Relaxed structures: Zr4TiZn5

Films of Zr4TiZn5 were cut with (110) or (101) faces. Each has the bulk's composition, and bare surfaces. Indices refer to the conventional cell of the ordered crystal (P4/mmm). On the cubic axes of the simpler crystal in which Ti and Zr aren't told apart, (110) is of the type {110} and (101) is of the type {510}. The in-plane lattice was held at the bulk's, and all atoms relaxed.

The (101) surface of Zr4TiZn5 (P4/mmm), 12.7 Å film, relaxed in r2SCAN:
40
Lattice="16.7999 0 0 0 3.2792 0 0 0 25.1766" pbc="T T F"
Zr 9.91 0 6.64
Zn 1.208 1.64 6.579
Zn 4.309 1.64 6.948
Zr 13.222 0 7.296
Zn 7.676 1.64 7.306
Ti 16.28 0 7.961
Zr 2.548 0 8.442
Zn 11.156 1.64 8.49
Zr 5.791 0 8.739
Zn 14.489 1.64 9.177
Zr 8.978 0 9.533
Zn 0.523 1.64 9.819
Zr 12.421 0 10.403
Zn 4.026 1.64 10.358
Zn 6.968 1.64 10.822
Ti 15.544 0 11.057
Zn 10.355 1.64 11.462
Zr 1.986 0 11.687
Zn 13.765 1.64 12.322
Zr 5.222 0 12.39
Zr 8.413 0 12.787
Zn 16.67 1.64 12.855
Zr 11.649 0 13.49
Zn 3.28 1.64 13.715
Ti 14.891 0 14.12
Zn 6.667 1.64 14.354
Zr 1.214 0 14.773
Zn 9.609 1.64 14.819
Zn 13.112 1.64 15.357
Zr 4.657 0 15.644
Zn 15.946 1.64 16
Zr 7.844 0 16.437
Zr 11.087 0 16.735
Zn 2.479 1.64 16.687
Ti 14.155 0 17.216
Zr 0.413 0 17.881
Zn 5.959 1.64 17.87
Zn 9.326 1.64 18.229
Zr 3.725 0 18.537
Zn 12.427 1.64 18.597

The (101) surface of Zr4TiZn5 (P4/mmm), 12.7 Å film, relaxed in PBEsol:
40
Lattice="16.7106 0 0 0 3.2436 0 0 0 25.1766" pbc="T T F"
Zr 9.972 0 6.741
Zn 1.172 1.622 6.652
Zn 4.244 1.622 6.99
Zn 7.688 1.622 7.348
Zr 13.142 0 7.35
Ti 16.14 0 7.995
Zr 2.519 0 8.505
Zn 11.118 1.622 8.613
Zr 5.766 0 8.74
Zn 14.374 1.622 9.232
Zr 8.925 0 9.565
Zn 0.491 1.622 9.847
Zn 4.039 1.622 10.368
Zr 12.355 0 10.477
Zn 6.915 1.622 10.815
Ti 15.434 0 11.073
Zn 10.282 1.622 11.471
Zr 1.997 0 11.679
Zr 5.208 0 12.395
Zn 13.685 1.622 12.366
Zr 8.355 0 12.782
Zn 16.589 1.622 12.811
Zr 11.566 0 13.498
Zn 3.281 1.622 13.706
Ti 14.839 0 14.103
Zn 6.648 1.622 14.361
Zr 1.208 0 14.7
Zn 9.524 1.622 14.808
Zn 13.071 1.622 15.33
Zr 4.637 0 15.611
Zn 15.899 1.622 15.944
Zr 7.797 0 16.437
Zn 2.444 1.622 16.564
Zr 11.044 0 16.671
Ti 14.133 0 17.181
Zr 0.42 0 17.826
Zn 5.874 1.622 17.828
Zn 9.319 1.622 18.187
Zr 3.59 0 18.435
Zn 12.391 1.622 18.525
